Orthorhombic Ta5NbC6 from first principles

The starting structure is that of TaC (Fm-3m), with 1/6 of the Ta replaced by Nb in one ordered arrangement.

How was it computed?
Quantum ESPRESSO relaxed the cell in PBEsol, with GBRV 1.5 ultrasoft PBEsol pseudopotentials, cutoffs of 50 Ry for the orbitals and 400 Ry for the density, and Gaussian smearing of 0.1 eV. A copy was also relaxed with the machine-learned potential PET-MAD-S 1.6.

Computing times, on virtual CPUs of a shared server
Method | k-points | One run
PBEsol (Quantum ESPRESSO) | 9×7×3 | 2.4 min on 4 CPUs
PET-MAD-S 1.6 | n/a | under 1 s on 1 CPU
One run is the wall time to compute the 12-atom cell from scratch, at fixed geometry with those k-points, plus any analysis of its bands, orbitals and charges, which differs between methods.

The density of states is a broadened average over interpolated bands, and can be 20% or more from the value at the Fermi level itself. The formation energy's elemental references include diamond-cubic C. The k-mesh alone can make changes of about 3% in the density of states, so its trend here is hardly resolved.

Where are the atoms?
The crystal is orthorhombic (Pmmm). Its primitive cell in fractional coordinates:
a, b, c = 3.139, 4.443, 9.419 Å; α, β, γ = 90°, 90°, 90°
C 0 0.5 0
C 0 0.5 0.3312
C 0.5 0 0.5
C 0 0.5 0.6688
C 0.5 0 0.8325
C 0.5 0 0.1675
Nb 0.5 0.5 0.5
Ta 0 0 0.6652
Ta 0 0 0
Ta 0.5 0.5 0.1657
Ta 0 0 0.3348
Ta 0.5 0.5 0.8343

What does the calculation predict?
Method | Formation energy (eV/atom) | Volume per atom (Å³) | Bulk modulus (GPa) | Density of states within 0.4 eV of E_F (states/eV per atom)
PBEsol | −0.676 | 10.95 | n/a | 0.31
PET-MAD-S 1.6 | −0.729 | 11.13 | 250 | n/a

It has no band gap in PBEsol.

What is known of its stability?
At 0 K, PET-MAD-S 1.6 finds a vibration that is very soft or unstable.